Crystal record: Ti3Nb3C2N4 (P3m1)

Ti3Nb3C2N4 was derived from Ti3Cr3C2N4 (P3m1; itself made from TiN by substitution) by replacing Cr by Nb.

VASP relaxed the cell in LDA, with PBE PAW potentials (C, N, Ti_sv, Nb_sv), a 520 eV cutoff, Gaussian smearing of 0.1 eV. A copy was also relaxed with the machine-learned potential MACE-MPA-0.

Computing times, on virtual CPUs of a shared server
Method | k-points | Work | Runs | Total CPU time
LDA (VASP) | 12×12×2 | 4 cells of 12 atoms, relaxed | 32 | 3.5 h
MACE-MPA-0 | n/a | 4 cells of 12 atoms, relaxed, some with phonons and elastic constants | 195 | 2 min
This crystal was computed as one of a series. A total includes any relaxation, mostly from another method's geometry, and further runs for band edges, spin states, other properties or references, whose cells and meshes can differ.

In a related crystal, the density of states within 0.4 eV of E_F still moved on a denser k-mesh. The formation energy's elemental references include diamond-cubic C. The density of states is a broadened average over interpolated bands, and can be 20% or more from the value at the Fermi level itself.

Property | LDA | MACE-MPA-0
Formation energy (eV/atom) | −1.497 | −1.174
Volume per atom (Å³) | 9.94 | 10.38
Bulk modulus (GPa) | n/a | 278
Density of states within 0.4 eV of E_F (states/eV per atom) | 0.36 | n/a

It has no band gap in LDA, and the states at the Fermi level are mainly Nb d and Ti d.

At 0 K, MACE-MPA-0 finds no imaginary vibration in a supercell of 48 atoms.

data_Ti3Nb3C2N4
_symmetry_space_group_name_H-M 'P3m1'
_symmetry_Int_Tables_number 156
_cell_length_a 3.036
_cell_length_b 3.036
_cell_length_c 14.949
_cell_angle_alpha 90
_cell_angle_beta 90
_cell_angle_gamma 120
loop_
_atom_site_label
_atom_site_fract_x
_atom_site_fract_y
_atom_site_fract_z
C1 0.3333 0.6667 0.4192
C2 0 0 0.7543
N1 0.6667 0.3333 0.0887
N2 0 0 0.2437
N3 0.6667 0.3333 0.5801
N4 0.3333 0.6667 0.9162
Ti1 0.3333 0.6667 0.1633
Ti2 0 0 0.4967
Ti3 0.6667 0.3333 0.8315
Nb1 0 0 0.0032
Nb2 0.6667 0.3333 0.3339
Nb3 0.3333 0.6667 0.6691